Orthorhombic Hg5SnSe4Te2 from first principles

Hg5SnSe4Te2 was built from Pb5SnSe4Te2 (Pm; itself made from PbSe by substitution) by replacing Pb by Hg.

Structure relaxed by PBEsol in the program Quantum ESPRESSO. Also run on that structure: the hybrid HSE06 (VASP). Relaxed separately: the machine-learned potential PET-MAD-S 1.6.

Computing times, on virtual CPUs of a shared AMD EPYC server
Method | k-points | One run
PBEsol (Quantum ESPRESSO) | 5×8×3 | 5.5 min on 16 CPUs
rMS-RPBEl (VASP) | 5×8×3 | not given
HSE06 (VASP) | 6×8×4 | not given
PET-MAD-S 1.6 | n/a | under 1 s on 1 CPU
One run is the wall time to compute the 12-atom cell from scratch, at fixed geometry with those k-points, plus any analysis of its bands, orbitals and charges, which differs between methods. HSE06 (VASP) takes its exact exchange from every second k-point along each axis.

A machine-learned potential finds that this structure, once disturbed, distorts and gains at least 200 meV per atom. HSE06 tends to make a metal's bands too wide and its moments too large, so a GGA is often nearer to measurement. The density of states is a broadened average over interpolated bands, and can be 20% or more from the value at the Fermi level itself.

data_Hg5SnSe4Te2
_symmetry_space_group_name_H-M 'Pmm2'
_symmetry_Int_Tables_number 25
_cell_length_a 3.698
_cell_length_b 11.884
_cell_length_c 6.897
_cell_angle_alpha 90
_cell_angle_beta 90
_cell_angle_gamma 90
loop_
_atom_site_label
_atom_site_fract_x
_atom_site_fract_y
_atom_site_fract_z
Se1 0.5 0.3384 0.7124
Se2 0.5 0 0.7167
Se3 0.5 0.5 0.2158
Sn1 0 0 0.0225
Te1 0.5 0.1716 0.2118
Hg1 0 0.3516 0.0215
Hg2 0 0.1777 0.5621
Hg3 0 0.5 0.5296

Formation energy (eV/atom): PBEsol gives 0.003, PET-MAD-S 1.6 gives 0.009
Volume per atom (Å³): PBEsol gives 25.26, PET-MAD-S 1.6 gives 26.55
Density of states within 0.4 eV of E_F (states/eV per atom): PBEsol gives 0.48, HSE06 gives 0.31

It has no band gap in PBEsol, and the states at the Fermi level are mainly Se p and Te p. It has none in HSE06 either. r2SCAN in the program VASP has no result, as its relaxation didn't settle in 14 steps.

At 0 K, PET-MAD-S 1.6 finds it unstable, with imaginary vibration at the zone centre (down to 143i cm⁻¹).